Trigonal Bi2H2Cl3I from first principles

This crystal was modelled from La2H2Cl3I (P3m1) by replacing La by Bi.

How was it computed?
We optimised the atoms and lattice with plane-wave rVV10 in our DFT code, keeping the symmetry. We then ran the hybrid HSE06+D3(BJ) (VASP) on the result.

Computing times, on virtual CPUs of a shared AMD EPYC server
Method | k-points | One run
rVV10 (our DFT code) | 7×7×2 | 33 s on 1 CPU
TM (VASP) | 7×7×2 | not given
r2SCAN+D3(BJ) (VASP) | 7×7×2 | not given
HSE06+D3(BJ) (VASP) | 4×4×1 | not given
SCAN0 (VASP) | 4×4×1 | not given
HSE06+D3(BJ) (our DFT code) | 5×5×2 | 1.8 min on 2 CPUs
One run is the wall time to compute the 8-atom cell from scratch, at fixed geometry with those k-points, plus any analysis of its bands, orbitals and charges, which differs between methods. Semilocal runs correct the energies, forces and stresses of HSE06+D3(BJ) (our DFT code) for a coarse k-mesh, and a single run's time leaves them out.

A machine-learned potential finds that this structure, once disturbed, distorts and gains at least 47 meV per atom. Spin-orbit coupling is left out of the properties listed below, though the crystal holds Bi and I. The formation energy's elemental references include the I2 molecule. The geometry comes from the rVV10 functional, which tends to make lattice constants too large, by up to about 3%.

Where are the atoms?
The crystal is trigonal (P3m1). Its primitive cell in JSON:
{"lattice_angstrom": [[3.9622, 0.0, 0.0], [-1.9811, 3.4313, 0.0], [0.0, 0.0, 13.6821]], "species": ["H", "H", "Cl", "Cl", "Cl", "I", "Bi", "Bi"], "fractional": [[0.3333, 0.6667, 0.4796], [0.6667, 0.3333, 0.0073], [0.3333, 0.6667, 0.1446], [0.6667, 0.3333, 0.3436], [0.6667, 0.3333, 0.6154], [0.3333, 0.6667, 0.8397], [0.0, 0.0, 0.0081], [0.0, 0.0, 0.478]]}

What is known of its stability?
At 0 K, rVV10 finds it unstable, with imaginary vibration at the zone centre (down to 116i cm⁻¹).

What does the calculation predict?
Band gap (eV): rVV10 gives 0.44, HSE06+D3(BJ) gives 1.05
Formation energy (eV/atom): rVV10 gives −0.534
Volume per atom (Å³): rVV10 gives 23.25
Highest TO phonon at Γ (cm⁻¹): rVV10 gives 722

In rVV10 the gap is direct; the valence edge is mainly H s; the conduction edge is mainly Bi p. SCAN0 typically makes a semiconductor's gap 0.7 eV too wide. The hybrid SCAN0 in the program VASP disagrees on the band gap, giving 1.77 eV. Local-orbital optB88-vdW in the program CP2K disagrees on the band gap, giving 0.00 eV.